Relaxed structures: TaIr

The outermost plane of Ir on both faces of a (101) film of TaIr was replaced by Co, Rh or Pd. The film has 12 atoms in its cell. They relaxed, at the in-plane lattice that an earlier step gave it.

A (101) film of TaIr, about 11 Å thick ({210} on the underlying cubic axes), relaxed in PBEsol (our DFT code):
12
Lattice="3.8898 0 0 -1.9449 4.5823 0 0 0 22.6869" pbc="T T F"
Ir 0 2.9 6.697
Ta 1.945 0.954 7.276
Ta 1.945 3.582 8.307
Ir 0 1.586 9.096
Ir 0 4.367 10.071
Ta 1.945 2.472 10.904
Ta 0 0.608 11.783
Ir 0 3.295 12.616
Ir 1.945 1.494 13.591
Ta 1.945 4.08 14.38
Ta 0 2.125 15.411
Ir 1.945 0.179 15.99

A (101) film of TaIr, about 11 Å thick ({210} on the underlying cubic axes), relaxed in r2SCAN (VASP):
12
Lattice="3.8898 0 0 -1.9449 4.5823 0 0 0 22.6869" pbc="T T F"
Ir 0 3.029 6.641
Ta 1.945 1.064 7.192
Ta 1.945 3.625 8.276
Ir 0 1.588 9.018
Ir 0 4.392 10.09
Ta 1.945 2.472 10.882
Ta 0 0.608 11.805
Ir 0 3.27 12.597
Ir 1.945 1.492 13.669
Ta 1.945 4.037 14.411
Ta 0 2.015 15.494
Ir 1.945 0.05 16.046

A (101) film of TaIr, about 11 Å thick ({210} on the underlying cubic axes), with Co for the outermost Ir, relaxed in PBEsol (our DFT code):
12
Lattice="3.8898 0 0 -1.9449 4.5823 0 0 0 22.2937" pbc="T T F"
Co 0 3.134 6.716
Ta 1.945 1.033 7.155
Ta 1.945 3.598 8.106
Ir 0 1.583 8.829
Ir 0 4.397 9.901
Ta 1.945 2.478 10.71
Ta 0 0.602 11.584
Ir 0 3.265 12.393
Ir 1.945 1.496 13.464
Ta 1.945 4.064 14.188
Ta 0 2.046 15.139
Co 0 4.528 15.578

A (101) film of TaIr, about 11 Å thick ({210} on the underlying cubic axes), with Co for the outermost Ir, relaxed in r2SCAN (VASP):
12
Lattice="3.8898 0 0 -1.9449 4.5823 0 0 0 22.2937" pbc="T T F"
Co 0 3.224 6.645
Ta 1.945 1.086 7.084
Ta 1.945 3.633 8.058
Ir 0 1.61 8.762
Ir 0 4.415 9.905
Ta 1.945 2.481 10.687
Ta 0 0.599 11.606
Ir 0 3.247 12.388
Ir 1.945 1.469 13.532
Ta 1.945 4.029 14.235
Ta 0 1.994 15.21
Co 0 4.438 15.648

A (101) film of TaIr, about 11 Å thick ({210} on the underlying cubic axes), with Rh for the outermost Ir, relaxed in PBEsol (our DFT code):
12
Lattice="3.8898 0 0 -1.9449 4.5823 0 0 0 22.2937" pbc="T T F"
Rh 0 2.828 6.485
Ta 1.945 0.939 7.136
Ta 1.945 3.557 8.121
Ir 0 1.59 8.89
Ir 0 4.359 9.856
Ta 1.945 2.471 10.714
Ta 0 0.609 11.58
Ir 0 3.303 12.437
Ir 1.945 1.49 13.404
Ta 1.945 4.105 14.173
Ta 0 2.141 15.158
Rh 1.945 0.251 15.809

A (101) film of TaIr, about 11 Å thick ({210} on the underlying cubic axes), with Rh for the outermost Ir, relaxed in r2SCAN (VASP):
12
Lattice="3.8898 0 0 -1.9449 4.5823 0 0 0 22.2937" pbc="T T F"
Rh 0 2.876 6.419
Ta 1.945 1.005 7.07
Ta 1.945 3.588 8.092
Ir 0 1.604 8.839
Ir 0 4.373 9.86
Ta 1.945 2.471 10.698
Ta 0 0.609 11.595
Ir 0 3.289 12.434
Ir 1.945 1.476 13.455
Ta 1.945 4.074 14.202
Ta 0 2.075 15.223
Rh 1.945 0.204 15.875

A (101) film of TaIr, about 11 Å thick ({210} on the underlying cubic axes), with Pd for the outermost Ir, relaxed in PBEsol (our DFT code):
12
Lattice="3.8898 0 0 -1.9449 4.5823 0 0 0 22.2937" pbc="T T F"
Pd 0 2.783 6.404
Ta 1.945 0.926 7.202
Ta 1.945 3.558 8.133
Ir 0 1.599 8.905
Ir 0 4.342 9.843
Ta 1.945 2.468 10.72
Ta 0 0.612 11.574
Ir 0 3.32 12.451
Ir 1.945 1.48 13.389
Ta 1.945 4.104 14.16
Ta 0 2.154 15.092
Pd 1.945 0.296 15.89

A (101) film of TaIr, about 11 Å thick ({210} on the underlying cubic axes), with Pd for the outermost Ir, relaxed in r2SCAN (VASP):
12
Lattice="3.8898 0 0 -1.9449 4.5823 0 0 0 22.2937" pbc="T T F"
Pd 0 2.834 6.33
Ta 1.945 0.969 7.152
Ta 1.945 3.582 8.098
Ir 0 1.613 8.871
Ir 0 4.349 9.838
Ta 1.945 2.468 10.706
Ta 0 0.612 11.588
Ir 0 3.313 12.456
Ir 1.945 1.466 13.422
Ta 1.945 4.08 14.195
Ta 0 2.111 15.142
Pd 1.945 0.246 15.963
